Relaxed structures: K2NaCl3

One point defect at a time was put into strained K2NaCl3: Na vacancy; Cl vacancy (next to 3 K and 3 Na); K interstitial. The perfect cell has 24 atoms. Its lattice was held, and the atoms relaxed.

K2NaCl3 (P-3m1), under -1.2% of biaxial strain in the (0001) plane ({111} on the underlying cubic axes), relaxed in PBE (VASP):
{"group": "P-3m1", "cell": {"a": 4.277, "c": 10.849}, "sites": [["Cl", "1b", 0, 0, 0.5], ["Cl", "2d", "1/3", "2/3", 0.8562], ["K", "2d", "1/3", "2/3", 0.3221], ["Na", "1a", 0, 0, 0]]}

A neutral Na vacancy in K2NaCl3 (P-3m1), under -1.2% of biaxial strain in the (0001) plane ({111} on the underlying cubic axes), 24-atom cell, spin-polarized, relaxed in PBE (VASP):
{"group": "P-3m1", "cell": {"a": 8.555, "c": 10.849}, "sites": [["Cl", "1b", 0, 0, 0.5], ["Cl", "2d", "1/3", "2/3", 0.1475], ["Cl", "3f", 0, 0.5, 0.5], ["Cl", "6i", 0.1771, 0.3542, 0.853], ["K", "2d", "1/3", "2/3", 0.6664], ["K", "6i", 0.1648, 0.3295, 0.3173], ["Na", "3e", 0, 0.5, 0]]}

A neutral Cl vacancy (next to 3 K and 3 Na) in K2NaCl3 (P-3m1), under -1.2% of biaxial strain in the (0001) plane ({111} on the underlying cubic axes), 24-atom cell, spin-polarized, relaxed in PBE (VASP):
{"group": "P3m1", "cell": {"a": 8.555, "c": 10.849}, "sites": [["Cl", "1b", "1/3", "2/3", 0.8542], ["Cl", "1c", "2/3", "1/3", 0.4996], ["Cl", "3d", 0.0003, 0.5001, 0.1436], ["Cl", "3d", 0.1667, 0.3333, 0.5011], ["Cl", "3d", 0.3324, 0.1662, 0.8577], ["K", "1a", 0, 0, 0.6785], ["K", "1b", "1/3", "2/3", 0.3228], ["K", "3d", 0.3327, 0.1664, 0.3222], ["K", "3d", 0.5006, 0.0012, 0.6775], ["Na", "1c", "2/3", "1/3", 0.001], ["Na", "3d", 0.17, 0.34, 0.9978]]}

A neutral K interstitial in K2NaCl3 (P-3m1), under -1.2% of biaxial strain in the (0001) plane ({111} on the underlying cubic axes), 24-atom cell, relaxed in PBE (VASP):
25
Lattice="-8.5547 0 0 4.2773 -7.4086 0 0 0 10.8495" pbc="T T T"
Na -2.051 -6.123 0.825
Cl -4.293 -4.961 1.604
Cl 0.062 -4.903 1.628
Cl -6.442 -1.237 1.604
Cl -2.324 -1.342 1.662
K 2.065 -6.25 3.532
K -4.403 -2.542 3.535
K -0.103 -2.495 3.532
K -2.234 -6.229 3.875
Cl 2.028 -3.768 5.371
Cl -2.264 -3.702 5.438
Cl -4.338 -0.109 5.438
Cl -0.132 -0.076 5.48
K -0.109 -5.002 7.202
K -4.423 -4.969 7.28
K -6.515 -1.346 7.28
K -2.249 -1.298 7.287
Cl -2.21 -6.215 9.082
Cl 1.928 -6.157 9.121
Cl -0.09 -2.66 9.121
Cl -4.412 -2.547 9.197
Na -2.261 -3.373 10.655
Na -4.052 -0.272 10.655
K -0.27 -0.156 10.705
Na 2.04 -3.761 10.785
